Relaxed structures: Sr5AgO6

Films of Sr5AgO6 with (010) faces were cut to different thicknesses. Each has the bulk's composition, and bare surfaces. Indices refer to the conventional cell of the ordered crystal (C2/m). On the cubic axes of the simpler crystal in which Sr and Ag aren't told apart, (010) is of the type {110}. The in-plane lattice was held at the bulk's, and all atoms relaxed.

Sr5AgO6 (C2/m), relaxed in r2SCAN+D4:
{"group": "C2/m", "cell": {"a": 6.33, "b": 10.604, "c": 6.325, "beta": 112.04}, "sites": [["Ag", "2a", 0, 0, 0], ["O", "4i", 0.2373, 0.5, 0.2698], ["O", "8j", 0.2386, 0.1629, 0.2419], ["Sr", "2d", 0, 0.5, 0.5], ["Sr", "4g", 0, 0.3359, 0], ["Sr", "4h", 0, 0.1616, 0.5]]}

The (010) surface of Sr5AgO6 (C2/m), 5.3 Å film, relaxed in r2SCAN:
12
Lattice="6.3454 0.006 0 -2.3943 5.8802 0 0 0 16.46" pbc="T T F"
Sr 0 0 6.58
O 4.227 1.574 6.631
Sr 1.976 2.943 6.581
O -0.276 4.312 6.631
Sr 3.173 0.003 8.23
O 1.129 1.376 8.23
Ag -1.197 2.94 8.23
O 2.822 4.51 8.23
O 4.227 1.574 9.829
O -0.276 4.312 9.829
Sr 0 0 9.88
Sr 1.976 2.943 9.879

The (010) surface of Sr5AgO6 (C2/m), 5.3 Å film, relaxed in PBEsol:
12
Lattice="6.3 0 0 -2.3826 5.8367 0 0 0 16.46" pbc="T T F"
Sr 0 0 6.594
O 4.2 1.565 6.647
Sr 1.959 2.918 6.594
O -0.283 4.272 6.647
Sr 3.15 0 8.23
O 1.126 1.361 8.23
Ag -1.191 2.918 8.23
O 2.792 4.476 8.23
O 4.2 1.565 9.813
O -0.283 4.272 9.813
Sr 0 0 9.866
Sr 1.959 2.918 9.866

The (010) surface of Sr5AgO6 (C2/m), 5.3 Å film, relaxed in r2SCAN+D4:
12
Lattice="6.3262 0.0075 0 -2.3856 5.8645 0 0 0 16.46" pbc="T T F"
Sr 0 0 6.579
O 4.214 1.57 6.629
Sr 1.97 2.936 6.579
O -0.274 4.302 6.629
Sr 3.163 0.004 8.23
O 1.124 1.375 8.23
Ag -1.193 2.932 8.23
O 2.817 4.497 8.23
O 4.214 1.57 9.831
O -0.274 4.302 9.831
Sr 0 0 9.881
Sr 1.97 2.936 9.881

The (010) surface of Sr5AgO6 (C2/m), 10.5 Å film, relaxed in r2SCAN:
24
Lattice="6.3454 0.006 0 -2.3943 5.8802 0 0 0 21.7282" pbc="T T F"
Sr 1.976 2.943 6.546
Sr 0 0 6.571
O 4.242 1.594 6.637
O -0.291 4.292 6.637
O 1.14 1.381 8.083
Ag -1.197 2.94 8.143
O 2.811 4.505 8.083
Sr 3.173 0.003 8.185
Sr 1.976 2.943 9.94
Sr 0 0 10
O 4.159 1.498 10.015
O -0.208 4.389 10.015
O 0.989 1.448 11.713
Sr -1.197 2.94 11.728
O 2.962 4.438 11.713
Sr 3.173 0.003 11.788
Sr 1.976 2.943 13.543
Ag 0 0 13.585
O 4.008 1.565 13.646
O -0.057 4.321 13.646
O 0.906 1.352 15.091
O 3.045 4.534 15.091
Sr 3.173 0.003 15.182
Sr -1.197 2.94 15.157

The (010) surface of Sr5AgO6 (C2/m), 10.5 Å film, relaxed in PBEsol:
24
Lattice="6.3 0 0 -2.3826 5.8367 0 0 0 21.7282" pbc="T T F"
Sr 0 0 6.606
Sr 1.959 2.918 6.581
O 4.214 1.581 6.676
O -0.297 4.255 6.676
O 1.137 1.366 8.103
O 2.78 4.471 8.103
Sr 3.15 0 8.203
Ag -1.191 2.918 8.173
Sr 1.959 2.918 9.95
Sr 0 0 10.007
O 4.128 1.482 10.027
O -0.21 4.355 10.027
O 0.981 1.437 11.701
Sr -1.191 2.918 11.722
O 2.937 4.4 11.701
Sr 3.15 0 11.778
Sr 1.959 2.918 13.526
Ag 0 0 13.555
O 3.972 1.552 13.625
O -0.054 4.285 13.625
Sr 3.15 0 15.148
O 0.894 1.337 15.052
Sr -1.191 2.918 15.122
O 3.023 4.5 15.052

The (010) surface of Sr5AgO6 (C2/m), 10.5 Å film, relaxed in r2SCAN+D4:
24
Lattice="6.3262 0.0075 0 -2.3856 5.8645 0 0 0 21.7282" pbc="T T F"
Sr 1.97 2.936 6.549
Sr 0 0 6.574
O 4.23 1.59 6.642
O -0.289 4.282 6.642
O 1.134 1.379 8.089
O 2.806 4.493 8.089
Sr 3.163 0.004 8.19
Ag -1.193 2.932 8.155
Sr 1.97 2.936 9.941
Sr 0 0 9.998
O 4.148 1.496 10.016
O -0.207 4.376 10.016
O 0.986 1.444 11.712
Sr -1.193 2.932 11.73
O 2.955 4.428 11.712
Sr 3.163 0.004 11.787
Sr 1.97 2.936 13.538
Ag 0 0 13.573
O 3.999 1.56 13.64
O -0.059 4.312 13.64
O 0.904 1.35 15.086
O 3.037 4.522 15.086
Sr 3.163 0.004 15.179
Sr -1.193 2.932 15.155

The (010) surface of Sr5AgO6 (C2/m), 15.8 Å film, relaxed in r2SCAN:
36
Lattice="6.3454 0.006 0 -2.3943 5.8802 0 0 0 26.9964" pbc="T T F"
Sr 0 0 6.536
Sr 1.976 2.943 6.512
O 4.283 1.666 6.672
O -0.332 4.22 6.672
O 1.161 1.359 7.997
O 2.791 4.528 7.997
Sr 3.173 0.003 8.146
Ag -1.197 2.94 8.186
O 4.244 1.581 9.824
O -0.293 4.306 9.824
Sr 1.976 2.943 9.88
Sr 0 0 9.977
O 1.055 1.49 11.593
O 2.896 4.397 11.593
Sr -1.197 2.94 11.737
Sr 3.173 0.003 11.774
Ag 0 0 13.498
O 4.026 1.533 13.498
Sr 1.976 2.943 13.498
O -0.075 4.354 13.498
Sr 3.173 0.003 15.222
Sr -1.197 2.94 15.259
O 1.055 1.49 15.404
O 2.896 4.397 15.404
Sr 0 0 17.019
Sr 1.976 2.943 17.116
O 4.244 1.581 17.173
O -0.293 4.306 17.173
Ag -1.197 2.94 18.81
Sr 3.173 0.003 18.851
O 1.161 1.359 18.999
O 2.791 4.528 18.999
O 4.283 1.666 20.324
O -0.332 4.22 20.324
Sr 0 0 20.46
Sr 1.976 2.943 20.484

The (010) surface of Sr5AgO6 (C2/m), 15.8 Å film, relaxed in PBEsol:
36
Lattice="6.3 0 0 -2.3826 5.8367 0 0 0 26.9964" pbc="T T F"
Sr 0 0 6.589
Sr 1.959 2.918 6.565
O 4.253 1.653 6.733
O -0.336 4.184 6.733
O 1.156 1.344 8.039
O 2.762 4.492 8.039
Sr 3.15 0 8.185
Ag -1.191 2.918 8.237
O 4.213 1.566 9.857
Sr 1.959 2.918 9.91
O -0.296 4.271 9.857
Sr 0 0 10.008
O 1.046 1.478 11.609
O 2.872 4.358 11.609
Sr 3.15 0 11.787
Sr -1.191 2.918 11.753
Ag 0 0 13.498
O 3.988 1.517 13.498
Sr 1.959 2.918 13.498
O -0.071 4.32 13.498
Sr 3.15 0 15.209
Sr -1.191 2.918 15.243
O 1.046 1.478 15.387
O 2.872 4.358 15.387
Sr 0 0 16.988
O 4.213 1.566 17.139
Sr 1.959 2.918 17.087
O -0.296 4.271 17.139
Sr 3.15 0 18.811
Ag -1.191 2.918 18.759
O 1.156 1.344 18.957
O 2.762 4.492 18.957
O 4.253 1.653 20.264
O -0.336 4.184 20.264
Sr 0 0 20.407
Sr 1.959 2.918 20.431

The (010) surface of Sr5AgO6 (C2/m), 15.8 Å film, relaxed in r2SCAN+D4:
36
Lattice="6.3262 0.0075 0 -2.3856 5.8645 0 0 0 26.9964" pbc="T T F"
Sr 0 0 6.543
Sr 1.97 2.936 6.521
O 4.27 1.662 6.681
O -0.329 4.21 6.681
O 1.154 1.357 8.008
O 2.786 4.515 8.008
Sr 3.163 0.004 8.157
Ag -1.193 2.932 8.198
O 4.231 1.577 9.831
O -0.291 4.295 9.831
Sr 1.97 2.936 9.887
Sr 0 0 9.983
O 1.051 1.487 11.597
O 2.889 4.385 11.597
Sr -1.193 2.932 11.742
Sr 3.163 0.004 11.777
Ag 0 0 13.498
O 4.017 1.528 13.498
Sr 1.97 2.936 13.498
O -0.077 4.344 13.498
Sr 3.163 0.004 15.219
Sr -1.193 2.932 15.254
O 1.051 1.487 15.399
O 2.889 4.385 15.399
Sr 0 0 17.013
Sr 1.97 2.936 17.11
O 4.231 1.577 17.165
O -0.291 4.295 17.165
Sr 3.163 0.004 18.839
Ag -1.193 2.932 18.799
O 1.154 1.357 18.989
O 2.786 4.515 18.989
O 4.27 1.662 20.315
O -0.329 4.21 20.315
Sr 0 0 20.453
Sr 1.97 2.936 20.476
